MoWCoNi (P4/nmm)

MoWCoNi was derived from Mo2CoNi (I4/mmm) by making a 1 + 1 superlattice of Mo and W (001) planes.

How was it computed?
The geometry is from PBEsol (VASP, 450 eV cutoff) under symmetry constraints. Single-point runs followed with the hybrid HSE06 (our DFT code).

Computing times, on virtual CPUs of a shared AMD EPYC server
Method | k-points | One run
PBEsol (VASP) | 10×10×5 | not given
SCAN+rVV10 (VASP) | 10×10×5 | not given
r2SCAN (our DFT code) | 10×10×5 | 2.7 min on 2 CPUs
HSE06 (our DFT code) | 10×10×5 | 71 s on 16 CPUs
PBEsol+DMFT (w2dynamics) | 10×10×6 | not given
One run is the wall time to compute the 8-atom cell from scratch, at fixed geometry with those k-points, plus any analysis of its bands, orbitals and charges, which differs between methods. DMFT's k-points and times are for primitive cells, which can have fewer atoms, and one run covers its bands and all the iterations of its loop.

The anisotropy is the energy with the spins across an axis, as a mean over such directions, less that with them along it. Here that axis is the crystal's main axis of symmetry. It is the spin-orbit part alone, with no dipolar or shape energy, for a perfectly ordered crystal at 0 K, from the magnetic force theorem on a finer k-mesh than the one listed (in the first method, 17×17×9). In tests on 17 metals, PBEsol gave the measured sign for 16, but came within a factor of two for only 10. HSE06 tends to make a metal's bands too wide and its moments too large, so a GGA is often nearer to measurement. The spins were started parallel, and another order may lie lower.

Where are the atoms?
The crystal is tetragonal (P4/nmm). Its primitive cell in POSCAR format:
MoWCoNi
1.0
3.7176 0 0
0 3.7176 0
0 0 7.3787
Co Ni W Mo
2 2 2 2
Direct
0 0 0.0014
0.5 0.5 0.4986
0.5 0.5 0
0 0 0.5
0 0.5 0.25
0.5 0 0.25
0.5 0 0.75
0 0.5 0.75

What does the calculation predict?
Property | Method and value
Formation energy (eV/atom) | PBEsol gives 0.020
Spin moment per atom (μB) | PBEsol gives 0.10, HSE06 gives 0.25
Volume per atom (Å³) | PBEsol gives 12.75
Magnetocrystalline anisotropy (positive for an easy axis), in meV/atom | PBEsol gives −0.003

It has no band gap in PBEsol. It has none in HSE06 either. The force field EAM has no result, as it relaxes the crystal to another structure. Dynamical mean-field theory (PBEsol+DMFT in w2dynamics; U = 7.3 eV and J = 0.88 eV on Co d; U = 3.2 eV and J = 0.53 eV on Mo d; U = 8.5 eV and J = 0.93 eV on Ni d) describes the paramagnet at 600 K. Such results depend on U and J. The paramagnet is a Fermi liquid. It has a mass enhancement of 1.5 and no large unscreened d moment.

What is known of its stability?
At 0 K, PBEsol in our DFT code finds no imaginary vibration at the zone centre, though the machine-learned potential SevenNet-l3i5 finds it unstable, with imaginary vibration in a supercell of 32 atoms (down to 65i cm⁻¹).